Relaxed structures: Sn2Ge3Si3

In Sn2Ge3Si3, one Si atom in 12 (site 3 of 3) was replaced by Mn or Ga. All runs used one cell of 32 atoms, in which the atoms and the lattice relaxed.

Mn substituting for Si (site 3 of 3) in Sn2Ge3Si3 (P3m1), 1 in 12, spin-polarized, relaxed in LDA (GPAW):
{"group": "P3m1", "cell": {"a": 8.108, "c": 13.348}, "sites": [["Ge", "1a", 0, 0, 0.3138], ["Ge", "1b", "1/3", "2/3", 0.0942], ["Ge", "1c", "2/3", "1/3", 0.8589], ["Ge", "3d", 0.1662, 0.3324, 0.862], ["Ge", "3d", 0.3316, 0.1658, 0.0969], ["Ge", "3d", 0.5005, 0.0009, 0.3262], ["Mn", "1a", 0, 0, 0.1382], ["Si", "1b", "1/3", "2/3", 0.5934], ["Si", "1b", "1/3", "2/3", 0.9151], ["Si", "3d", 0.3316, 0.1658, 0.5926], ["Si", "3d", 0.3347, 0.1674, 0.9169], ["Si", "3d", 0.501, 0.002, 0.1469], ["Sn", "1b", "1/3", "2/3", 0.4023], ["Sn", "1c", "2/3", "1/3", 0.661], ["Sn", "3d", 0.1667, 0.3334, 0.6648], ["Sn", "3d", 0.3283, 0.1641, 0.4014]]}

Ga substituting for Si (site 3 of 3) in Sn2Ge3Si3 (P3m1), 1 in 12, relaxed in LDA (GPAW):
{"group": "P3m1", "cell": {"a": 8.1, "c": 13.415}, "sites": [["Ga", "1a", 0, 0, 0.1454], ["Ge", "1a", 0, 0, 0.3251], ["Ge", "1b", "1/3", "2/3", 0.0938], ["Ge", "1c", "2/3", "1/3", 0.8578], ["Ge", "3d", 0.1664, 0.3329, 0.8609], ["Ge", "3d", 0.3338, 0.1669, 0.0925], ["Ge", "3d", 0.5011, 0.0021, 0.3249], ["Si", "1b", "1/3", "2/3", 0.5917], ["Si", "1b", "1/3", "2/3", 0.9152], ["Si", "3d", 0.3339, 0.1669, 0.5936], ["Si", "3d", 0.3363, 0.1681, 0.915], ["Si", "3d", 0.502, 0.0039, 0.1461], ["Sn", "1b", "1/3", "2/3", 0.4013], ["Sn", "1c", "2/3", "1/3", 0.664], ["Sn", "3d", 0.167, 0.3341, 0.6645], ["Sn", "3d", 0.3313, 0.1657, 0.4044]]}
